Relaxed structures: In2Ga2STe3

Films of In2Ga2STe3 with (11-20) faces were cut to different thicknesses. Each has the bulk's composition, and bare surfaces. The in-plane lattice was held at the bulk's, and all atoms relaxed.

In2Ga2STe3 (R3m), relaxed in PBEsol:
{"group": "R3m", "cell": {"a": 4.142, "c": 40.401}, "sites": [["Ga", "3a", 0, 0, 0.4949], ["Ga", "3a", 0, 0, 0.7464], ["In", "3a", 0, 0, 0.0097], ["In", "3a", 0, 0, 0.2497], ["S", "3a", 0, 0, 0.3766], ["Te", "3a", 0, 0, 0.1224], ["Te", "3a", 0, 0, 0.6283], ["Te", "3a", 0, 0, 0.8721]]}

In2Ga2STe3 (R3m), relaxed in r2SCAN:
{"group": "R3m", "cell": {"a": 4.195, "c": 41.176}, "sites": [["Ga", "3a", 0, 0, 0.4946], ["Ga", "3a", 0, 0, 0.7476], ["In", "3a", 0, 0, 0.009], ["In", "3a", 0, 0, 0.2496], ["S", "3a", 0, 0, 0.3732], ["Te", "3a", 0, 0, 0.123], ["Te", "3a", 0, 0, 0.6282], ["Te", "3a", 0, 0, 0.8747]]}

The (11-20) surface of In2Ga2STe3 (R3m), 4.1 Å film, relaxed in PBEsol:
16
Lattice="13.676 0.0001 0 -1.2545 7.0636 0 0 0 15.0711" pbc="T T F"
Te 0.509 5.693 6.082
Te 8.037 2.116 6.172
Te 4.556 5.002 6.162
In 3.154 1.893 6.544
S 11.769 1.466 6.556
Ga 9.309 4.976 6.687
Ga 6.917 0.028 7.479
In 12.901 3.55 7.472
In 13.528 0.018 7.599
Ga 6.289 3.559 7.592
Ga 9.936 1.444 8.385
S 11.141 4.998 8.515
In 2.527 5.425 8.527
Te 5.183 1.47 8.909
Te 7.41 5.647 8.899
Te 1.136 2.161 8.989

The (11-20) surface of In2Ga2STe3 (R3m), 4.1 Å film, relaxed in r2SCAN:
16
Lattice="13.9367 0.0154 0 -1.2706 7.1539 0 0 0 15.0711" pbc="T T F"
Te 0.456 5.688 6.073
Te 8.175 2.144 6.176
Te 4.699 5.126 6.174
S 12.002 1.473 6.564
In 3.208 1.934 6.554
Ga 9.524 5.118 6.678
Ga 7.074 0.058 7.501
In 13.13 3.567 7.483
Ga 6.439 3.635 7.57
In 12.495 7.144 7.588
Ga 10.159 1.541 8.393
S 11.366 5.05 8.508
In 2.572 5.511 8.518
Te 5.334 1.549 8.897
Te 7.54 5.721 8.896
Te 1.092 2.111 8.998

The (11-20) surface of In2Ga2STe3 (R3m), 6.2 Å film, relaxed in PBEsol:
24
Lattice="13.676 0.0001 0 -1.2545 7.0636 0 0 0 17.1423" pbc="T T F"
In 2.781 2.125 6.232
In 12.499 3.54 6.236
Te 4.221 4.996 6.222
Te 8.385 2.051 6.519
Ga 9.735 5.263 6.508
Te 0.555 6.314 6.503
S 11.752 0.636 6.891
Ga 5.553 7.042 7.014
In 0.004 0.081 8.571
Te 4.995 1.487 8.571
Ga 10.468 1.663 8.571
Te 0.922 2.894 8.571
Ga 7.08 3.114 8.571
S 10.926 4.002 8.571
In 2.426 5.414 8.571
Te 7.486 5.707 8.571
Ga 5.553 7.042 10.128
S 11.752 0.636 10.251
Te 8.385 2.051 10.623
Ga 9.735 5.263 10.634
Te 0.555 6.314 10.639
In 2.781 2.125 10.91
In 12.499 3.54 10.906
Te 4.221 4.996 10.92

The (11-20) surface of In2Ga2STe3 (R3m), 6.2 Å film, relaxed in r2SCAN:
24
Lattice="13.9367 0.0154 0 -1.2706 7.1539 0 0 0 17.1423" pbc="T T F"
In 2.902 2.08 6.078
In 12.87 3.54 6.238
Te 4.23 5.246 6.208
Te 8.511 2.033 6.503
Ga 9.899 5.392 6.496
Te 0.465 6.409 6.504
S 11.943 0.638 6.9
Ga 5.66 7.157 7.032
In 13.897 0.133 8.571
Te 5.145 1.55 8.571
Ga 10.704 1.708 8.571
Te 1.142 2.865 8.571
Ga 7.255 3.131 8.571
S 11.2 3.998 8.571
In 2.363 5.53 8.571
Te 7.598 5.729 8.571
Ga 5.66 7.157 10.11
S 11.943 0.638 10.242
Te 8.511 2.033 10.639
Ga 9.899 5.392 10.647
Te 0.465 6.409 10.638
In 12.87 3.54 10.904
Te 4.23 5.246 10.934
In 2.902 2.08 11.065

The (11-20) surface of In2Ga2STe3 (R3m), 8.3 Å film, relaxed in PBEsol:
32
Lattice="13.676 0.0001 0 -1.2545 7.0636 0 0 0 19.2134" pbc="T T F"
Te 4.606 4.957 6.057
In 3.156 1.843 6.204
Te 0.294 6.149 6.297
Te 8.278 2.229 6.356
S 11.768 0.362 6.535
In 12.336 3.564 7.041
Ga 9.739 5.053 7.099
Ga 6.955 0.033 7.214
Ga 10.146 1.115 7.961
Ga 6.248 3.566 7.984
In 2.472 5.486 8.03
In 13.557 0.15 8.417
Te 1.259 2.739 8.538
Te 4.96 1.066 8.685
Te 7.539 6.024 8.824
S 10.989 5.111 9.383
S 11.616 1.579 9.831
Te 8.166 2.492 10.39
Te 4.333 4.598 10.529
Te 0.632 6.271 10.676
In 12.93 3.682 10.796
Ga 6.875 0.034 11.229
In 3.099 1.954 11.183
Ga 9.519 4.647 11.252
Ga 6.327 3.565 11.999
Ga 10.366 1.521 12.115
In 12.963 0.032 12.172
S 11.141 3.893 12.678
Te 0.921 2.617 12.917
Te 7.651 5.761 12.858
In 2.528 5.375 13.01
Te 5.233 1.426 13.156

The (11-20) surface of In2Ga2STe3 (R3m), 8.3 Å film, relaxed in r2SCAN:
32
Lattice="13.9367 0.0154 0 -1.2706 7.1539 0 0 0 19.2134" pbc="T T F"
Te 4.702 5.091 6.02
In 3.144 1.89 6.118
Te 8.457 2.145 6.312
Te 0.317 6.27 6.349
S 12.012 0.354 6.551
In 12.623 3.653 6.876
Ga 9.984 5.124 7.098
Ga 7.079 0.024 7.207
Ga 10.353 1.081 7.926
Ga 6.407 3.589 7.9
In 2.551 5.573 8.026
In 13.787 0.205 8.465
Te 1.237 2.799 8.51
Te 5.037 1.082 8.596
Te 7.686 6.108 8.763
S 11.159 5.227 9.428
S 11.795 1.65 9.786
Te 8.322 2.532 10.451
Te 4.402 4.659 10.618
In 13.152 3.782 10.749
Te 0.602 6.376 10.703
In 3.186 1.997 11.187
Ga 7.042 0.012 11.313
Ga 9.718 4.658 11.287
Ga 6.444 3.601 12.006
Ga 10.619 1.547 12.115
In 13.258 0.076 12.337
S 11.377 3.931 12.663
Te 0.952 2.693 12.864
Te 7.822 5.722 12.901
In 2.509 5.467 13.096
Te 5.338 1.515 13.193

The (11-20) surface of In2Ga2STe3 (R3m), 10.4 Å film, relaxed in PBEsol:
40
Lattice="13.676 0.0001 0 -1.2545 7.0636 0 0 0 21.2845" pbc="T T F"
In 3.136 1.922 6.022
Te 4.53 5.03 6.025
Te 8.273 2.242 6.232
Te 0.522 6.248 6.206
In 12.321 3.571 6.29
Ga 9.595 5.262 6.711
Ga 6.989 0.098 7.116
S 11.552 0.825 7.112
Ga 6.289 3.535 7.372
Te 1.11 2.764 8.163
In 2.477 5.44 8.332
In 12.422 6.945 8.309
Te 5.06 1.391 8.535
S 11.154 4.63 8.645
Te 7.398 5.758 8.723
Ga 10.151 0.992 8.898
Ga 6.749 0.142 10.642
S 11.645 0.359 10.642
In 2.691 2.133 10.642
Te 8.627 2.47 10.642
In 12.868 3.331 10.642
Te 4.337 4.629 10.642
Ga 9.873 5.038 10.642
Te 0.495 6.333 10.642
Ga 10.151 0.992 12.386
S 11.154 4.63 12.639
Te 7.398 5.758 12.561
Te 5.06 1.391 12.75
In 2.477 5.44 12.952
In 12.422 6.945 12.976
Te 1.11 2.764 13.122
Ga 6.289 3.535 13.913
Ga 6.989 0.098 14.169
S 11.552 0.825 14.172
Ga 9.595 5.262 14.573
In 12.321 3.571 14.995
Te 8.273 2.242 15.053
Te 0.522 6.248 15.078
In 3.136 1.922 15.263
Te 4.53 5.03 15.259
